Monoclinic PdSiS2Se from first principles

The starting structure is a calculated one from the Open Quantum Materials Database.

Method
The geometry is from rev-vdW-DF2 (VASP, 500 eV cutoff) under symmetry constraints. Single-point runs followed with the hybrid HSE06 (VASP) and the hybrid HSE12s (VASP). Values from r2SCAN+rVV10 (VASP) follow a separate relaxation.

Computing times, on virtual CPUs of a shared Intel Xeon server
Method | k-points | One run
rev-vdW-DF2 (VASP) | 9×9×4 | 2 min on 12 CPUs
r2SCAN+rVV10 (VASP) | 9×9×4 | 6.8 min on 16 CPUs
OFR2 (VASP) | 9×9×4 | 3 min on 12 CPUs
HSE06 (VASP) | 5×5×2 | 17 min on 16 CPUs
HSE12s (VASP) | 5×5×2 | 20 min on 16 CPUs
One run is the wall time to compute the 10-atom cell from scratch, at fixed geometry with those k-points, plus any analysis of its bands, orbitals and charges, which differs between methods.

A machine-learned potential finds that this structure, once disturbed, distorts and gains at least 10 meV per atom. The formation energy's elemental references include the S8 molecule. HSE12s is a refit of the screened hybrid HSE06, with more exact exchange of half the range.

Structure
The crystal is monoclinic (C2/m). Its primitive cell in extended XYZ format, in Å:
10
Lattice="0 -3.4543 0 -7.094 1.7271 0.0382 2.7426 0 -8.8729" pbc="T T T"
Si 0.992 -1.727 -7.172
Si -5.343 0 -1.663
S -5.172 -1.727 -0.337
S 0.82 0 -8.498
S -0.685 -1.727 -5.844
S -3.666 0 -2.99
Se -0.397 -1.727 -2.568
Se -3.955 0 -6.267
Pd -4.063 -1.727 -4.533
Pd -0.288 0 -4.301

Si has 3 S at 2.14 to 2.18 and 1 Se at 2.32 Å; Pd has 2 S at 2.35 and 2 Se at 2.45 Å.

Properties
Property | Method and value
Band gap (eV) | rev-vdW-DF2 gives 0.99, HSE06 gives 2.18, r2SCAN+rVV10 gives 1.24, HSE12s gives 2.27
Formation energy (eV/atom) | rev-vdW-DF2 gives −0.534, r2SCAN+rVV10 gives −0.609
Volume per atom (Å³) | rev-vdW-DF2 gives 21.71, r2SCAN+rVV10 gives 21.71
Harmonic-mean electron mass (m_e) | r2SCAN+rVV10 gives 0.462
Harmonic-mean hole mass (m_e) | r2SCAN+rVV10 gives 3.44

In rev-vdW-DF2 the gap is indirect.